Relaxed structures: Pd12Ag3Ge

One point defect at a time was put into Pd12Ag3Ge: Pd vacancy (site 1 of 5); Ge-on-Pd antisite (site 2 of 5). The perfect cell has 32 atoms. Its lattice was held, and the atoms relaxed.

Pd12Ag3Ge (P4/mmm), relaxed in r2SCAN:
{"group": "P4/mmm", "cell": {"a": 4.003, "c": 15.256}, "sites": [["Ag", "1c", 0.5, 0.5, 0], ["Ag", "2h", 0.5, 0.5, 0.254], ["Ge", "1d", 0.5, 0.5, 0.5], ["Pd", "1a", 0, 0, 0], ["Pd", "1b", 0, 0, 0.5], ["Pd", "2g", 0, 0, 0.2538], ["Pd", "4i", 0, 0.5, 0.1269], ["Pd", "4i", 0, 0.5, 0.383]]}

Pd12Ag3Ge (P4/mmm), relaxed in PBEsol:
{"group": "P4/mmm", "cell": {"a": 3.95, "c": 15.249}, "sites": [["Ag", "1c", 0.5, 0.5, 0], ["Ag", "2h", 0.5, 0.5, 0.2533], ["Ge", "1d", 0.5, 0.5, 0.5], ["Pd", "1a", 0, 0, 0], ["Pd", "1b", 0, 0, 0.5], ["Pd", "2g", 0, 0, 0.2531], ["Pd", "4i", 0, 0.5, 0.1265], ["Pd", "4i", 0, 0.5, 0.3816]]}

A neutral Pd vacancy (site 1 of 5) in Pd12Ag3Ge (P4/mmm), 32-atom cell, relaxed in r2SCAN:
{"group": "I4/mmm", "cell": {"a": 5.661, "c": 30.512}, "sites": [["Ag", "4c", 0, 0.5, 0], ["Ag", "8g", 0, 0.5, 0.1264], ["Ge", "4d", 0, 0.5, 0.25], ["Pd", "2b", 0, 0, 0.5], ["Pd", "4e", 0, 0, 0.1263], ["Pd", "4e", 0, 0, 0.2499], ["Pd", "4e", 0, 0, 0.3737], ["Pd", "16m", 0.2477, 0.2477, 0.0626], ["Pd", "16m", 0.2496, 0.2496, 0.3088]]}

A neutral Pd vacancy (site 1 of 5) in Pd12Ag3Ge (P4/mmm), 32-atom cell, relaxed in PBEsol:
{"group": "I4/mmm", "cell": {"a": 5.586, "c": 30.497}, "sites": [["Ag", "4c", 0, 0.5, 0], ["Ag", "8g", 0, 0.5, 0.126], ["Ge", "4d", 0, 0.5, 0.25], ["Pd", "2b", 0, 0, 0.5], ["Pd", "4e", 0, 0, 0.1259], ["Pd", "4e", 0, 0, 0.2498], ["Pd", "4e", 0, 0, 0.374], ["Pd", "16m", 0.2478, 0.2478, 0.0624], ["Pd", "16m", 0.2496, 0.2496, 0.3095]]}

A neutral Ge-on-Pd antisite (site 2 of 5) in Pd12Ag3Ge (P4/mmm), 32-atom cell, relaxed in r2SCAN:
{"group": "I4/mmm", "cell": {"a": 5.661, "c": 30.512}, "sites": [["Ag", "4d", 0, 0.5, 0.25], ["Ag", "8g", 0, 0.5, 0.1224], ["Ge", "2a", 0, 0, 0], ["Ge", "4c", 0, 0.5, 0], ["Pd", "2b", 0, 0, 0.5], ["Pd", "4e", 0, 0, 0.1227], ["Pd", "4e", 0, 0, 0.25], ["Pd", "4e", 0, 0, 0.3781], ["Pd", "16m", 0.244, 0.244, 0.0562], ["Pd", "16m", 0.2498, 0.2498, 0.3136]]}

A neutral Ge-on-Pd antisite (site 2 of 5) in Pd12Ag3Ge (P4/mmm), 32-atom cell, relaxed in PBEsol:
{"group": "I4/mmm", "cell": {"a": 5.586, "c": 30.497}, "sites": [["Ag", "4d", 0, 0.5, 0.25], ["Ag", "8g", 0, 0.5, 0.1227], ["Ge", "2a", 0, 0, 0], ["Ge", "4c", 0, 0.5, 0], ["Pd", "2b", 0, 0, 0.5], ["Pd", "4e", 0, 0, 0.1231], ["Pd", "4e", 0, 0, 0.25], ["Pd", "4e", 0, 0, 0.3775], ["Pd", "16m", 0.2449, 0.2449, 0.057], ["Pd", "16m", 0.2498, 0.2498, 0.3134]]}
